Relaxed structures: FeCo2Al3

Films of FeCo2Al3 with (110) faces were cut to different thicknesses. Each has the bulk's composition, and bare surfaces. The in-plane lattice was held at the bulk's, and all atoms relaxed.

The (110) surface of FeCo2Al3 (P4/mmm), 4.0 Å film, spin-polarized, relaxed in PBEsol:
12
Lattice="8.4993 0 0 0 3.9971 0 0 0 14.9986" pbc="T T F"
Al 1.547 0 6.257
Al 4.25 0 6.334
Al 6.952 0 6.257
Co 2.841 1.999 6.631
Co 5.658 1.999 6.631
Fe 0 1.999 6.803
Fe 0 0 8.195
Co 2.841 0 8.368
Co 5.658 0 8.368
Al 1.547 1.999 8.742
Al 4.25 1.999 8.665
Al 6.952 1.999 8.742

The (110) surface of FeCo2Al3 (P4/mmm), 4.0 Å film, spin-polarized, relaxed in r2SCAN (doubtful):
12
Lattice="8.5733 0 0 0 3.9884 0 0 0 14.9986" pbc="T T F"
Al 1.524 0 6.242
Al 7.049 0 6.242
Al 4.287 0 6.388
Co 2.843 1.994 6.6
Co 5.731 1.994 6.6
Fe 0 1.994 6.745
Fe 0 0 8.254
Co 2.843 0 8.398
Co 5.731 0 8.398
Al 4.287 1.994 8.611
Al 1.524 1.994 8.757
Al 7.049 1.994 8.757

The (110) surface of FeCo2Al3 (P4/mmm), 6.0 Å film, spin-polarized, relaxed in PBEsol:
18
Lattice="8.4993 0 0 0 3.9971 0 0 0 16.9972" pbc="T T F"
Al 1.504 0 6.374
Al 4.25 0 6.364
Al 6.996 0 6.374
Co 2.867 1.999 6.548
Co 5.633 1.999 6.548
Fe 0 1.999 6.708
Fe 0 0 8.499
Co 2.88 0 8.499
Co 5.619 0 8.499
Al 1.586 1.999 8.499
Al 4.25 1.999 8.499
Al 6.913 1.999 8.499
Fe 0 1.999 10.289
Co 2.867 1.999 10.449
Co 5.633 1.999 10.449
Al 1.504 0 10.623
Al 4.25 0 10.634
Al 6.996 0 10.623

The (110) surface of FeCo2Al3 (P4/mmm), 6.0 Å film, spin-polarized, relaxed in r2SCAN (doubtful):
18
Lattice="8.5733 0 0 0 3.9884 0 0 0 16.9972" pbc="T T F"
Al 1.548 0 6.399
Al 4.287 0 6.413
Al 7.026 0 6.399
Co 2.904 1.994 6.491
Co 5.669 1.994 6.491
Fe 0 1.994 6.726
Fe 0 0 8.499
Co 2.918 0 8.499
Co 5.655 0 8.499
Al 1.645 1.994 8.499
Al 4.287 1.994 8.499
Al 6.928 1.994 8.499
Fe 0 1.994 10.271
Co 2.904 1.994 10.506
Co 5.669 1.994 10.506
Al 1.548 0 10.598
Al 4.287 0 10.584
Al 7.026 0 10.598

The (110) surface of FeCo2Al3 (P4/mmm), 8.0 Å film, spin-polarized, relaxed in PBEsol:
24
Lattice="8.4993 0 0 0 3.9971 0 0 0 18.9958" pbc="T T F"
Al 1.517 0 6.301
Al 4.25 0 6.35
Al 6.982 0 6.301
Co 2.828 1.999 6.594
Co 5.671 1.999 6.594
Fe 0 1.999 6.657
Fe 0 0 8.33
Co 2.856 0 8.469
Co 5.643 0 8.469
Al 4.25 1.999 8.514
Al 1.477 1.999 8.573
Al 7.022 1.999 8.573
Al 1.477 0 10.423
Al 7.022 0 10.423
Al 4.25 0 10.482
Co 2.856 1.999 10.527
Co 5.643 1.999 10.527
Fe 0 1.999 10.666
Fe 0 0 12.338
Co 2.828 0 12.402
Co 5.671 0 12.402
Al 4.25 1.999 12.646
Al 1.517 1.999 12.694
Al 6.982 1.999 12.694

The (110) surface of FeCo2Al3 (P4/mmm), 8.0 Å film, spin-polarized, relaxed in r2SCAN (doubtful):
24
Lattice="8.5733 0 0 0 3.9884 0 0 0 18.9958" pbc="T T F"
Al 1.593 0 6.326
Al 6.981 0 6.326
Al 4.287 0 6.411
Co 2.882 1.994 6.514
Co 5.691 1.994 6.514
Fe 0 1.994 6.657
Fe 0 0 8.257
Co 2.899 0 8.497
Co 5.674 0 8.497
Al 1.554 1.994 8.544
Al 4.287 1.994 8.476
Al 7.02 1.994 8.544
Al 1.554 0 10.452
Al 4.287 0 10.52
Al 7.02 0 10.452
Co 2.899 1.994 10.499
Co 5.674 1.994 10.499
Fe 0 1.994 10.738
Fe 0 0 12.338
Co 2.882 0 12.482
Co 5.691 0 12.482
Al 4.287 1.994 12.585
Al 1.593 1.994 12.669
Al 6.981 1.994 12.669
